Relaxed structures: YSc3In2N6

In YSc3In2N6, one In atom in 4 (site 2 of 2) was replaced by Sn or Pb. All runs used one cell of 24 atoms, in which the atoms and the lattice relaxed.

YSc3In2N6 (Pm), relaxed in r2SCAN:
{"group": "Pm", "cell": {"a": 5.617, "b": 3.284, "c": 8.024, "beta": 90.54}, "sites": [["In", "1a", 0.6627, 0, 0.6709], ["In", "1b", 0.8349, 0.5, 0.3286], ["N", "1a", 0.0017, 0, 0.4914], ["N", "1a", 0.3287, 0, 0.8459], ["N", "1a", 0.6604, 0, 0.1588], ["N", "1b", 0.1781, 0.5, 0.1639], ["N", "1b", 0.4988, 0.5, 0.4921], ["N", "1b", 0.8314, 0.5, 0.8475], ["Sc", "1a", 0.3404, 0, 0.3268], ["Sc", "1a", 0.9995, 0, 0.0048], ["Sc", "1b", 0.5006, 0.5, 0.0033], ["Y", "1b", 0.163, 0.5, 0.666]]}

YSc3In2N6 (Pm), relaxed in PBEsol:
{"group": "Pm", "cell": {"a": 5.58, "b": 3.27, "c": 7.984, "beta": 90.64}, "sites": [["In", "1a", 0.6621, 0, 0.6716], ["In", "1b", 0.8354, 0.5, 0.3278], ["N", "1a", 0.0032, 0, 0.4914], ["N", "1a", 0.3269, 0, 0.8463], ["N", "1a", 0.6592, 0, 0.1574], ["N", "1b", 0.1797, 0.5, 0.1636], ["N", "1b", 0.4975, 0.5, 0.4917], ["N", "1b", 0.8325, 0.5, 0.849], ["Sc", "1a", 0.3407, 0, 0.3269], ["Sc", "1a", 0.9998, 0, 0.0046], ["Sc", "1b", 0.5003, 0.5, 0.0037], ["Y", "1b", 0.1625, 0.5, 0.666]]}

Sn substituting for In (site 2 of 2) in YSc3In2N6 (Pm), 1 in 4, relaxed in r2SCAN:
24
Lattice="-5.6193 3.2691 -0.0173 5.6193 3.2691 0.0173 -0.0245 -3.2691 -8.0153" pbc="T T T"
Sc -2.828 -1.635 -8.018
Sc -0.033 0.007 -7.978
Sc -2.825 1.635 -8.008
Sc -0.033 3.262 -7.978
N -0.973 -1.635 -6.667
N 1.856 -0.05 -6.681
N -3.763 0.05 -6.699
N -1.013 1.635 -6.705
Sn 0.92 -1.635 -5.373
Sc -1.913 -0.002 -5.418
Sc 3.707 0.002 -5.4
In 0.924 1.635 -5.382
N 0.002 -0.044 -4.121
N -2.871 1.635 -4.1
N 0.002 3.313 -4.121
N 2.791 1.635 -4.046
Y -0.925 1.635 -2.678
Y -0.947 4.904 -2.655
In -3.734 3.275 -2.639
In 1.885 3.264 -2.622
N 0.947 1.635 -1.261
N -1.858 3.249 -1.238
N 3.762 3.289 -1.221
N 0.959 4.904 -1.223

Sn substituting for In (site 2 of 2) in YSc3In2N6 (Pm), 1 in 4, relaxed in PBEsol:
24
Lattice="-5.5845 3.2532 -0.0215 5.5845 3.2532 0.0215 -0.0304 -3.2532 -7.9758" pbc="T T T"
Sc -2.814 -1.627 -7.974
Sc -2.811 1.627 -7.97
Sc -0.04 0.007 -7.942
Sc -0.04 3.246 -7.942
N -3.738 0.047 -6.681
N 1.847 -0.047 -6.659
N -1.021 1.627 -6.677
N -0.983 -1.627 -6.64
Sn 0.909 -1.627 -5.35
Sc -1.907 -0.002 -5.392
Sc 3.678 0.002 -5.37
In 0.911 1.627 -5.36
N -0.011 -0.042 -4.099
N -2.846 1.627 -4.084
N -0.011 3.295 -4.099
N 2.777 1.627 -4.029
Y -0.918 1.627 -2.666
In 1.874 3.248 -2.601
In -3.71 3.258 -2.623
Y -0.943 4.88 -2.642
N 0.934 1.627 -1.241
N -1.838 3.233 -1.229
N 3.746 3.273 -1.207
N 0.945 4.88 -1.206

Pb substituting for In (site 2 of 2) in YSc3In2N6 (Pm), 1 in 4, relaxed in r2SCAN:
24
Lattice="-5.6787 3.3069 -0.0059 5.6787 3.3069 0.0059 -0.0083 -3.3069 -8.0704" pbc="T T T"
Sc -2.834 1.653 -8.06
Sc 2.829 1.653 -8.064
Sc -0.002 0.014 -8.043
Sc -0.002 3.292 -8.043
N -1.083 -1.653 -6.753
N -3.698 -0.04 -6.834
N 1.98 0.04 -6.828
N -0.987 1.653 -6.753
Pb 0.932 -1.653 -5.42
Sc -1.935 -0.008 -5.45
Sc 3.743 0.008 -5.444
In 0.931 1.653 -5.409
N -0.06 0.034 -4.062
N -2.791 1.653 -4.077
N 2.809 1.653 -4.088
N -0.06 3.273 -4.062
Y -0.932 1.653 -2.665
Y 4.722 1.653 -2.688
In -3.769 3.311 -2.65
In 1.91 3.302 -2.644
N 0.959 1.653 -1.208
N -1.863 3.317 -1.247
N 3.816 3.297 -1.241
N 0.946 4.96 -1.246

Pb substituting for In (site 2 of 2) in YSc3In2N6 (Pm), 1 in 4, relaxed in PBEsol:
24
Lattice="-5.6409 3.2871 -0.0081 5.6409 3.2871 0.0081 -0.0114 -3.2871 -8.0232" pbc="T T T"
Sc -0.01 0.014 -7.996
Sc -2.815 1.644 -8.01
Sc 2.81 1.644 -8.016
Sc -0.01 3.273 -7.996
N -3.673 -0.031 -6.799
N 1.968 0.031 -6.791
N -1.079 -1.644 -6.711
N -0.991 1.644 -6.72
Pb 0.923 -1.644 -5.393
Sc -1.923 -0.008 -5.418
Sc 3.718 0.008 -5.41
In 0.922 1.644 -5.385
N -2.77 1.644 -4.063
N 2.793 1.644 -4.064
N -0.071 0.026 -4.046
N -0.071 3.261 -4.046
Y -0.923 1.644 -2.651
Y 4.687 1.644 -2.669
In -3.743 3.291 -2.629
In 1.898 3.283 -2.621
N 0.947 1.644 -1.196
N -1.84 3.292 -1.235
N 3.801 3.283 -1.227
N 0.934 4.931 -1.227
